Relaxed structures: RbAu3S2

In RbAu3S2, every Rb atom was replaced by Na, K or Ag. Each began in the structure of RbAu3S2, and the atoms and the lattice relaxed within its symmetry.

RbAu3S2 (C2/m), unstable to distortion according to a learned potential, relaxed in PBE (VASP):
{"group": "C2/m", "cell": {"a": 20.675, "b": 4.456, "c": 8.49, "beta": 113.94}, "sites": [["Au", "4i", 0.0474, 0, 0.6896], ["Au", "4i", 0.1432, 0.5, 0.0021], ["Au", "4i", 0.2261, 0.5, 0.7764], ["Rb", "4i", 0.1244, 0, 0.3366], ["S", "4i", 0.0373, 0.5, 0.7602], ["S", "4i", 0.2452, 0.5, 0.2576]]}

NaAu3S2 (C2/m), unstable to distortion according to a learned potential, relaxed in PBE (VASP):
{"group": "C2/m", "cell": {"a": 17.556, "b": 4.44, "c": 8.384, "beta": 114.32}, "sites": [["Au", "4i", 0.0206, 0, 0.3477], ["Au", "4i", 0.139, 0.5, 0.2522], ["Au", "4i", 0.2008, 0.5, 0.6564], ["Na", "4i", 0.1404, 0, 0.9793], ["S", "4i", 0.0064, 0.5, 0.2502], ["S", "4i", 0.2293, 0, 0.7536]]}

KAu3S2 (C2/m), unstable to distortion according to a learned potential, relaxed in PBE (VASP):
{"group": "C2/m", "cell": {"a": 19.406, "b": 4.448, "c": 8.643, "beta": 114.66}, "sites": [["Au", "4i", 0.0397, 0, 0.3865], ["Au", "4i", 0.1421, 0.5, 0.2752], ["Au", "4i", 0.2149, 0.5, 0.667], ["K", "4i", 0.1283, 0, 0.9424], ["S", "4i", 0.0262, 0.5, 0.2924], ["S", "4i", 0.2447, 0, 0.7583]]}

KAu3S2 (C2/m), held on the lattice of RbAu3S2, relaxed in PBE (VASP):
{"group": "C2/m", "cell": {"a": 20.674, "b": 4.455, "c": 8.491, "beta": 113.95}, "sites": [["Au", "4i", 0.042, 0, 0.6915], ["Au", "4i", 0.1417, 0.5, 0.0047], ["Au", "4i", 0.2274, 0.5, 0.777], ["K", "4i", 0.1283, 0, 0.3393], ["S", "4i", 0.0345, 0.5, 0.766], ["S", "4i", 0.2448, 0.5, 0.2591]]}
